Crystal record: Ta5Hf4Ni (P4/mmm)

Ta5Hf4Ni was modelled from Ta5Mn4Fe (P4/mmm) by replacing Fe by Ni, then replacing Mn by Hf.

How was it computed?
Our DFT code relaxed the cell in r2SCAN, with our DFT code's soft PAW datasets, plane waves to 500 eV, Gaussian smearing of 0.1 eV. A copy was also relaxed with the hybrid HSE06 (our DFT code) and PBEsol (our DFT code).

Computing times, on virtual CPUs of a shared Intel Xeon server
Method | k-points | One run
r2SCAN (our DFT code) | 11×11×2 | 2.5 min on 1 CPU
r2SCAN (VASP) | 11×11×2 | not given
PBEsol (our DFT code) | 11×11×2 | 1.9 min on 1 CPU
r2SCAN (our DFT code, second run) | 11×11×2 | 1.7 min on 1 CPU
HSE06 (our DFT code) | 10×10×2 | 1.9 min on 8 CPUs
HISS (our DFT code) | 10×10×2 | 2.3 min on 8 CPUs
One run is the wall time to compute the 10-atom cell from scratch, at fixed geometry with those k-points, plus any analysis of its bands, orbitals and charges, which differs between methods.

The cell's proportions changed by 50% as it relaxed. The properties listed below are for a state with no moment on Ni. HSE06 tends to make a metal's bands too wide and its moments too large, so a GGA is often nearer to measurement. The density of states is a broadened average over interpolated bands, and can be 20% or more from the value at the Fermi level itself.

Where are the atoms?
{"space_group": "P4/mmm (No. 123)", "abc_angstrom": [2.94, 2.94, 21.863], "angles": [90, 90, 90], "sites": [["Hf", "2h", 0.5, 0.5, 0.1071], ["Hf", "2h", 0.5, 0.5, 0.3198], ["Ni", "1d", 0.5, 0.5, 0.5], ["Ta", "1a", 0, 0, 0], ["Ta", "2g", 0, 0, 0.2129], ["Ta", "2g", 0, 0, 0.4237]]}

What does the calculation predict?
Formation energy (eV/atom): r2SCAN gives 0.123, HSE06 gives 0.141, PBEsol gives 0.114
Volume per atom (Å³): r2SCAN gives 18.90, HSE06 gives 19.12, PBEsol gives 18.41
Density of states at E_F (states/eV per atom): r2SCAN gives 1.14, HSE06 gives 0.94, PBEsol gives 1.21
Highest phonon at Γ (cm⁻¹): PBEsol gives 156

It has no band gap in r2SCAN, and the states at the Fermi level are mainly Ta d and Hf d. It has none in HSE06 or HISS either.

What is known of its stability?
At 0 K, PBEsol finds no imaginary vibration at the zone centre, though the machine-learned potential PET-OMat-S finds it unstable, with imaginary vibration in a supercell of 40 atoms (down to 31i cm⁻¹). In r2SCAN it is unstable against its elements.